Relaxed structures: SrAgZn2In

In SrAgZn2In, every Ag atom was replaced by Cu, Pd or Cd. Each began in the structure of SrAgZn2In, and the atoms and the lattice relaxed within its symmetry.

SrAgZn2In (Imm2), relaxed in r2SCAN+SOC (our DFT code):
{"group": "Imm2", "cell": {"a": 4.42, "b": 4.435, "c": 11.56}, "sites": [["Ag", "2a", 0, 0, 0.3897], ["In", "2b", 0, 0.5, 0.2476], ["Sr", "2a", 0, 0, 0.0008], ["Zn", "2a", 0, 0, 0.6149], ["Zn", "2b", 0, 0.5, 0.7439]]}

SrAgZn2In (Imm2), relaxed in HSE06 (our DFT code) (doubtful: differences from other cells or methods may come from unequal k-meshes, smearings or other settings):
{"group": "Imm2", "cell": {"a": 4.485, "b": 4.492, "c": 11.64}, "sites": [["Ag", "2a", 0, 0, 0.3888], ["In", "2b", 0, 0.5, 0.2476], ["Sr", "2a", 0, 0, 0.0007], ["Zn", "2a", 0, 0, 0.6147], ["Zn", "2b", 0, 0.5, 0.7452]]}

SrAgZn2In (Imm2), relaxed in HSEsol (our DFT code) (doubtful: differences from other cells or methods may come from unequal k-meshes, smearings or other settings):
{"group": "Imm2", "cell": {"a": 4.423, "b": 4.426, "c": 11.456}, "sites": [["Ag", "2a", 0, 0, 0.3884], ["In", "2b", 0, 0.5, 0.2472], ["Sr", "2a", 0, 0, 0.0006], ["Zn", "2a", 0, 0, 0.6148], ["Zn", "2b", 0, 0.5, 0.7458]]}

SrAgZn2In (Imm2), relaxed in AM05 (SIESTA):
{"group": "Imm2", "cell": {"a": 4.325, "b": 4.339, "c": 11.858}, "sites": [["Ag", "2a", 0, 0, 0.6072], ["In", "2b", 0, 0.5, 0.2527], ["Sr", "2a", 0, 0, 0.9986], ["Zn", "2a", 0, 0, 0.39], ["Zn", "2b", 0, 0.5, 0.7547]]}

SrCuZn2In (Imm2), relaxed in PBEsol (our DFT code):
{"group": "Imm2", "cell": {"a": 4.264, "b": 4.272, "c": 11.251}, "sites": [["Cu", "2a", 0, 0, 0.3864], ["In", "2b", 0, 0.5, 0.2532], ["Sr", "2a", 0, 0, 0.998], ["Zn", "2a", 0, 0, 0.6044], ["Zn", "2b", 0, 0.5, 0.7549]]}

SrCuZn2In (Imm2), relaxed in r2SCAN+SOC (our DFT code):
{"group": "Imm2", "cell": {"a": 4.353, "b": 4.363, "c": 11.1}, "sites": [["Cu", "2a", 0, 0, 0.3834], ["In", "2b", 0, 0.5, 0.2533], ["Sr", "2a", 0, 0, 0.9989], ["Zn", "2a", 0, 0, 0.6065], ["Zn", "2b", 0, 0.5, 0.7548]]}

SrCuZn2In (Imm2), relaxed in HSE06 (our DFT code):
{"group": "Imm2", "cell": {"a": 4.409, "b": 4.425, "c": 11.227}, "sites": [["Cu", "2a", 0, 0, 0.6169], ["In", "2b", 0, 0.5, 0.247], ["Sr", "2a", 0, 0, 0.0013], ["Zn", "2a", 0, 0, 0.3928], ["Zn", "2b", 0, 0.5, 0.7451]]}

SrCuZn2In (Imm2), relaxed in HSEsol (our DFT code):
{"group": "Imm2", "cell": {"a": 4.347, "b": 4.358, "c": 11.059}, "sites": [["Cu", "2a", 0, 0, 0.617], ["In", "2b", 0, 0.5, 0.247], ["Sr", "2a", 0, 0, 0.0012], ["Zn", "2a", 0, 0, 0.3926], ["Zn", "2b", 0, 0.5, 0.7452]]}

SrCuZn2In (Imm2), relaxed in AM05 (SIESTA):
{"group": "Imm2", "cell": {"a": 4.289, "b": 4.31, "c": 11.17}, "sites": [["Cu", "2a", 0, 0, 0.6141], ["In", "2b", 0, 0.5, 0.2468], ["Sr", "2a", 0, 0, 0.0006], ["Zn", "2a", 0, 0, 0.395], ["Zn", "2b", 0, 0.5, 0.7466]]}

SrPdZn2In (Imm2), relaxed in PBEsol (our DFT code):
{"group": "Imm2", "cell": {"a": 4.295, "b": 4.326, "c": 11.432}, "sites": [["In", "2b", 0, 0.5, 0.2508], ["Pd", "2a", 0, 0, 0.3872], ["Sr", "2a", 0, 0, 0.9981], ["Zn", "2a", 0, 0, 0.6064], ["Zn", "2b", 0, 0.5, 0.7544]]}

SrPdZn2In (Imm2), relaxed in r2SCAN+SOC (our DFT code):
{"group": "Imm2", "cell": {"a": 4.359, "b": 4.394, "c": 11.389}, "sites": [["In", "2b", 0, 0.5, 0.2509], ["Pd", "2a", 0, 0, 0.3859], ["Sr", "2a", 0, 0, 0.9986], ["Zn", "2a", 0, 0, 0.6076], ["Zn", "2b", 0, 0.5, 0.7539]]}

SrPdZn2In (Imm2), relaxed in HSE06 (our DFT code) (doubtful: differences from other cells or methods may come from unequal k-meshes, smearings or other settings):
{"group": "Imm2", "cell": {"a": 4.357, "b": 4.36, "c": 11.802}, "sites": [["In", "2b", 0, 0.5, 0.2487], ["Pd", "2a", 0, 0, 0.6125], ["Sr", "2a", 0, 0, 0.0033], ["Zn", "2a", 0, 0, 0.396], ["Zn", "2b", 0, 0.5, 0.7426]]}

SrPdZn2In (Imm2), relaxed in HSEsol (our DFT code) (doubtful: differences from other cells or methods may come from unequal k-meshes, smearings or other settings):
{"group": "Imm2", "cell": {"a": 4.287, "b": 4.288, "c": 11.677}, "sites": [["In", "2b", 0, 0.5, 0.2509], ["Pd", "2a", 0, 0, 0.388], ["Sr", "2a", 0, 0, 0.9968], ["Zn", "2a", 0, 0, 0.6045], ["Zn", "2b", 0, 0.5, 0.7567]]}

SrPdZn2In (Imm2), relaxed in AM05 (SIESTA):
{"group": "Imm2", "cell": {"a": 4.316, "b": 4.325, "c": 11.426}, "sites": [["In", "2b", 0, 0.5, 0.249], ["Pd", "2a", 0, 0, 0.6119], ["Sr", "2a", 0, 0, 0.0016], ["Zn", "2a", 0, 0, 0.3935], ["Zn", "2b", 0, 0.5, 0.7471]]}

SrCdZn2In (Imm2), relaxed in PBEsol (our DFT code):
{"group": "Imm2", "cell": {"a": 4.41, "b": 4.45, "c": 11.682}, "sites": [["Cd", "2a", 0, 0, 0.3917], ["In", "2b", 0, 0.5, 0.2444], ["Sr", "2a", 0, 0, 0.0059], ["Zn", "2a", 0, 0, 0.6164], ["Zn", "2b", 0, 0.5, 0.7385]]}

SrCdZn2In (Imm2), relaxed in r2SCAN+SOC (our DFT code):
{"group": "Imm2", "cell": {"a": 4.488, "b": 4.514, "c": 11.646}, "sites": [["Cd", "2a", 0, 0, 0.3908], ["In", "2b", 0, 0.5, 0.2438], ["Sr", "2a", 0, 0, 0.0047], ["Zn", "2a", 0, 0, 0.6187], ["Zn", "2b", 0, 0.5, 0.7389]]}

SrCdZn2In (Imm2), relaxed in HSE06 (our DFT code) (doubtful: differences from other cells or methods may come from unequal k-meshes, smearings or other settings):
{"group": "Imm2", "cell": {"a": 4.481, "b": 4.504, "c": 12.034}, "sites": [["Cd", "2a", 0, 0, 0.3923], ["In", "2b", 0, 0.5, 0.2435], ["Sr", "2a", 0, 0, 0.0051], ["Zn", "2a", 0, 0, 0.6151], ["Zn", "2b", 0, 0.5, 0.7409]]}

SrCdZn2In (Imm2), relaxed in HSEsol (our DFT code) (doubtful: differences from other cells or methods may come from unequal k-meshes, smearings or other settings):
{"group": "Imm2", "cell": {"a": 4.403, "b": 4.422, "c": 11.889}, "sites": [["Cd", "2a", 0, 0, 0.3923], ["In", "2b", 0, 0.5, 0.2434], ["Sr", "2a", 0, 0, 0.005], ["Zn", "2a", 0, 0, 0.6147], ["Zn", "2b", 0, 0.5, 0.7414]]}

SrCdZn2In (Imm2), relaxed in AM05 (SIESTA):
{"group": "Imm2", "cell": {"a": 4.398, "b": 4.417, "c": 11.903}, "sites": [["Cd", "2a", 0, 0, 0.3933], ["In", "2b", 0, 0.5, 0.2444], ["Sr", "2a", 0, 0, 0.0061], ["Zn", "2a", 0, 0, 0.6142], ["Zn", "2b", 0, 0.5, 0.739]]}

SrCuZn2In (Imm2), held on the lattice of SrAgZn2In, relaxed in r2SCAN (our DFT code):
{"group": "Imm2", "cell": {"a": 4.429, "b": 4.441, "c": 11.529}, "sites": [["Cu", "2a", 0, 0, 0.3832], ["In", "2b", 0, 0.5, 0.2537], ["Sr", "2a", 0, 0, 0.9981], ["Zn", "2a", 0, 0, 0.6051], ["Zn", "2b", 0, 0.5, 0.7568]]}

SrCuZn2In (Imm2), held on the lattice of SrAgZn2In, relaxed in PBEsol (our DFT code):
{"group": "Imm2", "cell": {"a": 4.31, "b": 4.353, "c": 11.719}, "sites": [["Cu", "2a", 0, 0, 0.3862], ["In", "2b", 0, 0.5, 0.2539], ["Sr", "2a", 0, 0, 0.997], ["Zn", "2a", 0, 0, 0.6031], ["Zn", "2b", 0, 0.5, 0.7567]]}

SrCuZn2In (Imm2), held on the lattice of SrAgZn2In, relaxed in r2SCAN+SOC (our DFT code):
{"group": "Imm2", "cell": {"a": 4.42, "b": 4.434, "c": 11.561}, "sites": [["Cu", "2a", 0, 0, 0.3833], ["In", "2b", 0, 0.5, 0.2536], ["Sr", "2a", 0, 0, 0.998], ["Zn", "2a", 0, 0, 0.6053], ["Zn", "2b", 0, 0.5, 0.7567]]}

SrCuZn2In (Imm2), held on the lattice of SrAgZn2In, relaxed in HSE06 (our DFT code):
{"group": "Imm2", "cell": {"a": 4.487, "b": 4.492, "c": 11.639}, "sites": [["Cu", "2a", 0, 0, 0.3827], ["In", "2b", 0, 0.5, 0.2534], ["Sr", "2a", 0, 0, 0.998], ["Zn", "2a", 0, 0, 0.6065], ["Zn", "2b", 0, 0.5, 0.7563]]}

SrCuZn2In (Imm2), held on the lattice of SrAgZn2In, relaxed in HSEsol (our DFT code):
{"group": "Imm2", "cell": {"a": 4.419, "b": 4.423, "c": 11.469}, "sites": [["Cu", "2a", 0, 0, 0.3826], ["In", "2b", 0, 0.5, 0.2533], ["Sr", "2a", 0, 0, 0.998], ["Zn", "2a", 0, 0, 0.6069], ["Zn", "2b", 0, 0.5, 0.7561]]}

SrCuZn2In (Imm2), held on the lattice of SrAgZn2In, relaxed in AM05 (SIESTA):
{"group": "Imm2", "cell": {"a": 4.324, "b": 4.343, "c": 11.852}, "sites": [["Cu", "2a", 0, 0, 0.6108], ["In", "2b", 0, 0.5, 0.2463], ["Sr", "2a", 0, 0, 0.0022], ["Zn", "2a", 0, 0, 0.3966], ["Zn", "2b", 0, 0.5, 0.7471]]}
